Computed properties of Y2ScInAlN5 (Imm2)

This crystal was built from Sc3InAlN5 (Imm2; itself made from ScN by substitution) by replacing 66.7% of the Sc by Y in an ordered pattern.

The geometry is from r2SCAN (VASP, 520 eV cutoff) under symmetry constraints. Single-point runs followed with the hybrid HSE06 (VASP). Values from PBEsol (VASP) follow a separate relaxation.

Computing times, on virtual CPUs of a shared Intel Xeon server
Method | k-points | One run
r2SCAN (VASP) | 7×7×7 | not given
r2SCAN (GPAW) | 7×7×7 | 35 min on 6 CPUs
PBEsol (VASP) | 7×7×7 | not given
HSE06 (VASP) | 4×4×4 | not given
One run is the wall time to compute the 10-atom cell from scratch, at fixed geometry with those k-points, plus any analysis of its bands, orbitals and charges, which differs between methods.

A machine-learned potential finds that this structure, once disturbed, distorts and gains at least 18 meV per atom.

The crystal is orthorhombic (Imm2). Its primitive cell in POSCAR format:
Y2ScInAlN5
1.0
-3.2453 0 0
0 4.6975 0
1.6226 -2.3487 -8.1937
N Al Y Sc In
5 1 2 1 1
Direct
0.1931 0.6931 0.3863
0.7852 0.2852 0.5703
0.4008 0.9008 0.8016
0.0047 0.5047 0.0094
0.613 0.113 0.2261
0.1971 0.1971 0.3942
0.0056 0.0056 0.0111
0.7959 0.7959 0.5918
0.6049 0.6049 0.2097
0.3997 0.3997 0.7995

Y has 6 N at 2.34 to 2.39 Å; Sc has 6 N at 2.17 to 2.35 Å; Al has 6 N at 2.13 to 2.35 Å.

At 0 K, the machine-learned potential SevenNet-l3i5 finds it unstable, with imaginary vibration at the zone centre (down to 252i cm⁻¹).

Property | Method and value
Band gap (eV) | r2SCAN gives 1.29, HSE06 gives 1.94, PBEsol gives 0.76
Formation energy (eV/atom) | r2SCAN gives −1.367, PBEsol gives −1.264
Volume per atom (Å³) | r2SCAN gives 12.49, PBEsol gives 12.29
Harmonic-mean electron mass (m_e) | r2SCAN gives 0.372, PBEsol gives 0.322
Harmonic-mean hole mass (m_e) | r2SCAN gives 0.48, PBEsol gives 0.45

In r2SCAN the gap is indirect; the valence edge is mainly N p; the conduction edge is mainly Y d and Sc d.